MgMn6Sn5Ge (P6mm)

This crystal was modelled from MgMn6Sn6 (P6/mmm) by replacing 16.7% of the Sn by Ge in an ordered pattern.

How was it computed?
The geometry is from r2SCAN (VASP, 500 eV cutoff) under symmetry constraints. Values from PBEsol (VASP) and the machine-learned potential PET-OMat-S follow a separate relaxation.

Computing times, on virtual CPUs of a shared Intel Xeon server
Method | k-points | One run
r2SCAN (VASP) | 7×7×4 | 3.6 min on 16 CPUs
PBEsol (VASP) | 7×7×4 | 3.2 min on 6 CPUs
r2SCAN+rVV10 (VASP) | 7×7×4 | 9.6 min on 12 CPUs
PET-OMat-S | n/a | under 1 s on 1 CPU
One run is the wall time to compute the 13-atom cell from scratch, at fixed geometry with those k-points, plus any analysis of its bands, orbitals and charges, which differs between methods.

r2SCAN tends to overstate a metal's moments. The formation energy's elemental references include antiferromagnetic fcc Mn. Bulk MgMn6Sn5Ge was computed with parallel spins. At its relaxed geometry under PBEsol, one antiparallel start ends about 105 meV per magnetic atom higher, and no other order was tried. That test may not hold for r2SCAN, which finds much larger moments.

What does the calculation predict?
Method | Formation energy (eV/atom) | Spin moment per atom (μB) | Volume per atom (Å³) | Bulk modulus (GPa)
r2SCAN | −0.038 | 1.54 | 18.66 | n/a
PBEsol | −0.033 | 1.02 | 16.44 | n/a
PET-OMat-S | −0.020 | n/a | 17.18 | 83

It has no band gap in r2SCAN, and the states at the Fermi level are mainly Mn d.

What is known of its stability?
At 0 K, PET-OMat-S finds no imaginary vibration in a supercell of 52 atoms. Its r2SCAN energy of mixing from MgMn6Sn6 and MgMn6Ge6 in the P6/mmm structure is +31 meV/atom.

Where are the atoms?
The crystal is hexagonal (P6mm). Its primitive cell in extended XYZ format, in Å:
13
Lattice="-5.5231 0 0 2.7616 -4.7832 0 0 0 9.1812" pbc="T T T"
Mg 0 0 0.113
Mn 1.381 -2.392 2.294
Mn 1.381 -2.392 6.88
Mn -1.381 -2.392 2.294
Mn -1.381 -2.392 6.88
Mn -2.762 0 2.294
Mn -2.762 0 6.88
Ge 0 0 2.877
Sn 0 0 6.239
Sn -2.762 -1.594 9.155
Sn 0 -3.189 9.155
Sn -2.762 -1.594 4.604
Sn 0 -3.189 4.604